Relaxed structures: Lu2TaNbO8

In Lu2TaNbO8, one O atom in 16 (site 2 of 4) was replaced by N, F or P. All runs used one cell of 24 atoms, in which the atoms and the lattice relaxed.

N substituting for O (site 2 of 4) in Lu2TaNbO8 (P2), 1 in 16, spin-polarized, relaxed in PBE:
24
Lattice="4.8055 5.0162 0.0096 0.5344 -5.0235 5.4627 0.5297 -5.0398 -5.4773" pbc="T T T"
O 1.62 -3.705 -3.062
O 4.224 -1.395 -3.059
O 2.085 -6.358 -2.398
N 4.33 -3.606 -2.428
O 1.52 -1.292 -2.395
O 3.794 1.295 -2.383
Ta 2.864 -2.518 -1.604
Lu 5.324 -0.07 -1.302
O 4.178 -6.291 -0.445
O 2.236 -3.84 -0.434
O 3.605 -1.254 -0.414
O 1.709 1.267 -0.444
O 1.481 -6.304 0.439
O 4.42 1.213 0.393
O 4.908 -3.81 0.47
O 0.946 -1.229 0.451
Lu 3.206 -5.078 1.275
Lu 2.662 0.039 1.275
Nb 0.315 -2.587 1.603
Nb 5.581 -2.532 1.648
O 1.73 -3.704 2.345
O 4.194 -1.307 2.408
Ta 2.951 -2.494 3.803
Lu 0.553 -5.004 4.201

F substituting for O (site 2 of 4) in Lu2TaNbO8 (P2), 1 in 16, spin-polarized, relaxed in PBE:
24
Lattice="4.8104 5.1306 0.1764 0.5957 -5.0046 5.5883 0.3435 -5.1662 -5.709" pbc="T T T"
O 3.796 -1.615 -3.304
O 1.696 -3.741 -3.217
O 1.745 -6.508 -2.419
O 1.192 -1.42 -2.331
F 4.318 -3.784 -2.225
O 3.923 1.431 -2.19
Ta 2.729 -2.385 -1.768
Lu 0.523 -5.005 -1.236
O 3.53 -1.155 -0.601
O 2.233 -3.759 -0.511
O 1.748 1.337 -0.426
O 1.406 -6.334 0.514
O 0.935 -1.163 0.482
O 4.857 -3.834 0.63
O 4.447 1.186 0.739
Lu 3.081 -5.075 1.19
Lu 2.652 0.044 1.243
Nb 0.39 -2.525 1.667
Nb 5.543 -2.567 1.818
O 3.939 -1.456 2.274
O 1.786 -3.748 2.488
Ta 2.976 -2.371 3.901
Lu 0.706 -4.927 4.427
O 3.692 -1.073 5.057

P substituting for O (site 2 of 4) in Lu2TaNbO8 (P2), 1 in 16, spin-polarized, relaxed in PBE:
24
Lattice="5.0843 5.2092 -0.7211 0.061 -5.5372 6.4112 0.7559 -4.6247 -5.6339" pbc="T T T"
O 4.627 -0.772 -3.864
O 2.13 -3.22 -3.497
O 4.029 1.603 -2.77
P 4.922 -3.369 -2.467
O 1.194 -1.361 -2.195
O 1.755 -6.449 -1.818
Ta 2.693 -2.588 -1.695
Lu 5.268 0.086 -1.716
O 3.626 -1.126 -0.86
O 1.812 1.236 -0.834
O 2.1 -3.891 -0.525
O 4.587 1.389 0.096
O 4.938 -3.767 0.746
O 1.127 -1.235 0.786
Lu 2.899 0.163 0.943
O 1.416 -6.328 1.204
Lu 3.261 -4.995 1.453
Nb 0.255 -2.496 1.949
O 4.055 -1.361 2.071
Nb 0.567 -7.454 2.38
O 1.846 -3.643 2.446
Ta 2.502 -3.079 4.309
Lu 5.132 -0.505 4.882
O 3.321 -1.646 5.282
